PdFe5Pt (Cm)

PdFe5Pt was built from PdNi6 (C2/m; itself made from Ni by substitution) by replacing Ni by Pt, then replacing 83.3% of the Pt by Fe in an ordered pattern.

The geometry is from PBEsol (VASP, 450 eV cutoff) under symmetry constraints. Single-point runs followed with r2SCAN (VASP) and SCAN+rVV10 (VASP). Values from the machine-learned potential SevenNet-0 follow a separate relaxation.

Computing times, on virtual CPUs of a shared Intel Xeon server
Method | k-points | One run
PBEsol (VASP) | 13×13×4 | not given
r2SCAN (VASP) | 13×13×4 | not given
SCAN+rVV10 (VASP) | 13×13×4 | not given
SevenNet-0 | n/a | under 1 s on 1 CPU
PBEsol+DMFT (w2dynamics) | 12×12×6 | 19 min on 16 CPUs
One run is the wall time to compute the 7-atom cell from scratch, at fixed geometry with those k-points, plus any analysis of its bands, orbitals and charges, which differs between methods. DMFT's k-points and times are for primitive cells, which can have fewer atoms, and one run covers its bands and all the iterations of its loop.

The cell's proportions changed by 45% as it relaxed. SCAN+rVV10 is the meta-GGA SCAN with nonlocal correlation for dispersion forces. The density of states is a broadened average over interpolated bands, and can be 20% or more from the value at the Fermi level itself. Bulk PdFe5Pt was computed with parallel spins. At its relaxed geometry under PBEsol, one antiparallel start ends about 355 meV per magnetic atom higher, and no other order was tried.

The crystal is monoclinic (Cm). Its primitive cell in extended XYZ format, in Å:
7
Lattice="4.6677 -1.4272 0.6056 4.6677 1.4272 0.6056 0.2384 0 6.5744" pbc="T T T"
Fe 5.528 0 2.684
Fe 1.394 0 4.01
Fe 6.947 0 6.426
Fe 2.58 0 1.169
Fe 4.163 0 5.219
Pt 8.087 0 3.802
Pd 0.021 0 0.047

At 0 K, SevenNet-0 finds no imaginary vibration in a supercell of 56 atoms.

Property | Method and value
Formation energy (eV/atom) | PBEsol gives −0.003, SevenNet-0 gives −0.159
Spin moment per atom (μB) | PBEsol gives 2.05, r2SCAN gives 2.18, SCAN+rVV10 gives 2.18
Volume per atom (Å³) | PBEsol gives 12.45, SevenNet-0 gives 12.77
Bulk modulus (GPa) | SevenNet-0 gives 160
Density of states within 0.4 eV of E_F (states/eV per atom) | PBEsol gives 0.90, r2SCAN gives 0.63, SCAN+rVV10 gives 0.62

It has no band gap in PBEsol, and the states at the Fermi level are mainly Fe d. The force field EAM disagrees on the bulk modulus, giving 207 GPa. Dynamical mean-field theory (PBEsol+DMFT in w2dynamics; U = 6.6 eV and J = 0.82 eV on Fe d; U = 5.1 eV and J = 0.7 eV on Pd d) describes the paramagnet at 600 K. Such results depend on U and J. The paramagnet is a bad metal, in which d electrons of Fe scatter too strongly to form quasiparticles, so it has no mass enhancement. It has unscreened d moments of up to 2.4 μB.